Relaxed structures: ZrTiO4

Films of ZrTiO4 with (010) faces were cut to different thicknesses. Each has the bulk's composition, and bare surfaces. Indices refer to the conventional cell of the ordered crystal (P21/m). The in-plane lattice was held at the bulk's, and all atoms relaxed.

The (010) surface of ZrTiO4 (P21/m), 7.2 Å film, relaxed in PBEsol (VASP):
24
Lattice="6.6866 -0.0139 0 -2.5454 5.6267 0 0 0 18.4308" pbc="T T F"
O 5.852 0.562 6.44
O 3.088 2.629 6.395
O 2.262 0.044 6.457
O -0.412 2.995 6.518
Zr 1.225 1.792 6.894
Ti 4.677 2.022 7.061
Ti -0.326 4.534 7.827
Zr 3.059 4.813 7.885
O 1.383 3.659 8.031
O 4.697 3.609 8.19
O 0.916 0.618 8.473
O 4.336 0.851 8.486
O -0.194 4.762 9.945
O 3.226 4.995 9.957
O -0.556 2.004 10.24
O 2.759 1.954 10.399
Zr 1.082 0.8 10.546
Ti 4.467 1.079 10.603
Ti -0.536 3.591 11.369
Zr 2.916 3.821 11.537
O 4.553 2.617 11.913
O 1.053 2.984 12.036
O -1.711 5.051 11.991
O 1.879 5.569 11.974
